La3FeIn (P4mm)

La3FeIn was modelled from La3FeSn (P4mm) by replacing Sn by In.

Our DFT code relaxed the cell in r2SCAN, with our DFT code's soft PAW datasets, plane waves to 500 eV, Gaussian smearing of 0.1 eV. A copy was also relaxed with the hybrid HSE06 (our DFT code), PBEsol (our DFT code) and the machine-learned potential PET-OMat-S.

Computing times, on virtual CPUs of a shared AMD EPYC server
Method | k-points | One run
r2SCAN (our DFT code) | 7×7×7 | 48 s on 1 CPU
r2SCAN (VASP) | 7×7×7 | not given
PBEsol (our DFT code) | 7×7×7 | 28 s on 1 CPU
r2SCAN+rVV10 (our DFT code) | 7×7×7 | 35 s on 1 CPU
HSE06 (our DFT code) | 6×6×6 | 72 s on 4 CPUs
PET-OMat-S | n/a | under 1 s on 1 CPU
PBEsol+DMFT (w2dynamics) | 8×6×6 | not given
One run is the wall time to compute the 5-atom cell from scratch, at fixed geometry with those k-points, plus any analysis of its bands, orbitals and charges, which differs between methods. DMFT's k-points and times are for primitive cells, which can have fewer atoms, and one run covers its bands and all the iterations of its loop.

The properties listed below are for a state with no moment on Fe. HSE06 tends to make a metal's bands too wide and its moments too large, so a GGA is often nearer to measurement. The density of states is a broadened average over interpolated bands, and can be 20% or more from the value at the Fermi level itself.

Formation energy (eV/atom): r2SCAN gives −0.177, HSE06 gives 0.021, PBEsol gives −0.230, PET-OMat-S gives −0.204
Volume per atom (Å³): r2SCAN gives 29.22, HSE06 gives 29.43, PBEsol gives 27.87, PET-OMat-S gives 29.93
Density of states at E_F (states/eV per atom): r2SCAN gives 0.84, HSE06 gives 0.64, PBEsol gives 0.82

It has no band gap in r2SCAN. It has none in HSE06 either. r2SCAN in the program GPAW has no result, as it didn't converge within the allowed steps. WC in the program GPAW has no result, as it didn't converge within the allowed steps. Dynamical mean-field theory (PBEsol+DMFT in w2dynamics; U = 6.6 eV and J = 0.82 eV on Fe d; no 4f states) describes the paramagnet at 600 K. Such results depend on U and J. The paramagnet is a Fermi liquid. It has a mass enhancement of 1.1 and no large unscreened d moment.

At 0 K, PBEsol finds a vibration that is very soft or unstable.

data_La3FeIn
_symmetry_space_group_name_H-M 'P4mm'
_symmetry_Int_Tables_number 99
_cell_length_a 5.293
_cell_length_b 5.293
_cell_length_c 5.215
_cell_angle_alpha 90
_cell_angle_beta 90
_cell_angle_gamma 90
loop_
_atom_site_label
_atom_site_fract_x
_atom_site_fract_y
_atom_site_fract_z
Fe1 0 0 0.4449
In1 0.5 0.5 0.984
La1 0 0 0.01
La2 0 0.5 0.4915